Relaxed structures: GdAg

In GdAg, a fraction x of the Gd atoms was replaced by Li. Every composition used one cell of 8 atoms with 4 of these sites, and the atoms and the lattice relaxed.

GdAg (Pm-3m), spin-polarized, relaxed in PBEsol (VASP):
{"group": "Pm-3m", "cell": {"a": 3.609}, "sites": [["Ag", "1b", 0.5, 0.5, 0.5], ["Gd", "1a", 0, 0, 0]]}

GdAg (Pm-3m), spin-polarized, relaxed in LAK (VASP):
{"group": "Pm-3m", "cell": {"a": 3.739}, "sites": [["Ag", "1b", 0.5, 0.5, 0.5], ["Gd", "1a", 0, 0, 0]]}

LiGd3Ag4 (Im-3m), spin-polarized, unstable to distortion according to a learned potential, relaxed in LAK (VASP):
{"group": "Im-3m", "cell": {"a": 7.38}, "sites": [["Ag", "8c", 0.25, 0.25, 0.25], ["Gd", "6b", 0, 0, 0.5], ["Li", "2a", 0, 0, 0]]}

LiGdAg2 (P4/mmm), spin-polarized, relaxed in PBEsol (VASP):
{"group": "P4/mmm", "cell": {"a": 4.964, "c": 3.351}, "sites": [["Ag", "2e", 0, 0.5, 0.5], ["Gd", "1c", 0.5, 0.5, 0], ["Li", "1a", 0, 0, 0]]}

LiGdAg2 (P4/mmm), spin-polarized, relaxed in LAK (VASP):
{"group": "P4/mmm", "cell": {"a": 5.243, "c": 3.446}, "sites": [["Ag", "2e", 0, 0.5, 0.5], ["Gd", "1c", 0.5, 0.5, 0], ["Li", "1a", 0, 0, 0]]}

Li3GdAg4 (Im-3m), spin-polarized, unstable to distortion according to a learned potential, relaxed in LAK (VASP):
{"group": "Im-3m", "cell": {"a": 6.971}, "sites": [["Ag", "8c", 0.25, 0.25, 0.25], ["Gd", "2a", 0, 0, 0], ["Li", "6b", 0, 0, 0.5]]}
